Relaxed structures: MgMnIn4Se8

In MgMnIn4Se8, every Mn atom was replaced by Cr, Zn or Cd. Each began in the structure of MgMnIn4Se8, and the atoms and the lattice relaxed within its symmetry.

MgCrIn4Se8 (R3m), spin-polarized, relaxed in r2SCAN:
{"group": "R3m", "cell": {"a": 8.02, "c": 19.375}, "sites": [["Cr", "3a", 0, 0, 0.3787], ["In", "3a", 0, 0, 0.7598], ["In", "9b", 0.0076, 0.5038, 0.8815], ["Mg", "3a", 0, 0, 0.0012], ["Se", "3a", 0, 0, 0.1351], ["Se", "3a", 0, 0, 0.6229], ["Se", "9b", 0.0356, 0.5178, 0.1291], ["Se", "9b", 0.1797, 0.3594, 0.9647]]}

MgZnIn4Se8 (R3m), relaxed in r2SCAN:
{"group": "R3m", "cell": {"a": 7.998, "c": 19.404}, "sites": [["In", "3a", 0, 0, 0.7617], ["In", "9b", 0.0086, 0.5043, 0.8818], ["Mg", "3a", 0, 0, 0.0009], ["Se", "3a", 0, 0, 0.1347], ["Se", "3a", 0, 0, 0.6247], ["Se", "9b", 0.0319, 0.516, 0.1307], ["Se", "9b", 0.1786, 0.3572, 0.9637], ["Zn", "3a", 0, 0, 0.3733]]}

MgCdIn4Se8 (R3m), relaxed in r2SCAN:
{"group": "R3m", "cell": {"a": 8.068, "c": 19.674}, "sites": [["Cd", "3a", 0, 0, 0.376], ["In", "3a", 0, 0, 0.7612], ["In", "9b", 0.0096, 0.5048, 0.8818], ["Mg", "3a", 0, 0, 0.0008], ["Se", "3a", 0, 0, 0.1347], ["Se", "3a", 0, 0, 0.6249], ["Se", "9b", 0.0252, 0.5126, 0.1342], ["Se", "9b", 0.1747, 0.3494, 0.9594]]}
